Relaxed structures: CuIn2S4

In CuIn2S4, one In atom in 8 was replaced by Mn or Ge. All runs used one cell of 28 atoms, in which the atoms and the lattice relaxed.

CuIn2S4 (I41/amd), relaxed in PBEsol (GPAW):
{"group": "I4_1/amd", "origin": 2, "cell": {"a": 7.382, "c": 10.451}, "sites": [["Cu", "4a", 0, 0.25, 0.875], ["In", "8d", 0, 0, 0.5], ["S", "16h", 0, 0.0015, 0.2509]]}

Mn substituting for In in CuIn2S4 (I41/amd), 1 in 8, spin-polarized, relaxed in PBEsol (GPAW):
{"group": "P2/m", "cell": {"a": 7.346, "b": 7.299, "c": 10.334, "beta": 90.44}, "sites": [["Cu", "2m", 0.2464, 0, 0.868], ["Cu", "2n", 0.2411, 0.5, 0.6189], ["In", "1b", 0, 0.5, 0], ["In", "1e", 0.5, 0.5, 0], ["In", "1g", 0.5, 0, 0.5], ["In", "4o", 0.2495, 0.2506, 0.2517], ["Mn", "1c", 0, 0, 0.5], ["S", "2m", 0.0063, 0, 0.7268], ["S", "2m", 0.4966, 0, 0.2532], ["S", "2n", 0.0034, 0.5, 0.2499], ["S", "2n", 0.4994, 0.5, 0.2564], ["S", "4o", 0.2253, 0.2314, 0.5038], ["S", "4o", 0.2487, 0.2487, 0.0009]]}

Ge substituting for In in CuIn2S4 (I41/amd), 1 in 8, relaxed in PBEsol (GPAW):
{"group": "P2/m", "cell": {"a": 7.364, "b": 7.328, "c": 10.391, "beta": 90.3}, "sites": [["Cu", "2m", 0.2488, 0, 0.8698], ["Cu", "2n", 0.2427, 0.5, 0.6229], ["Ge", "1c", 0, 0, 0.5], ["In", "1b", 0, 0.5, 0], ["In", "1e", 0.5, 0.5, 0], ["In", "1g", 0.5, 0, 0.5], ["In", "4o", 0.2502, 0.2502, 0.2505], ["S", "2m", 0.0025, 0, 0.735], ["S", "2m", 0.4967, 0, 0.2527], ["S", "2n", 0.0046, 0.5, 0.2484], ["S", "2n", 0.4996, 0.5, 0.2535], ["S", "4o", 0.2352, 0.2383, 0.5016], ["S", "4o", 0.249, 0.2495, 0.0005]]}
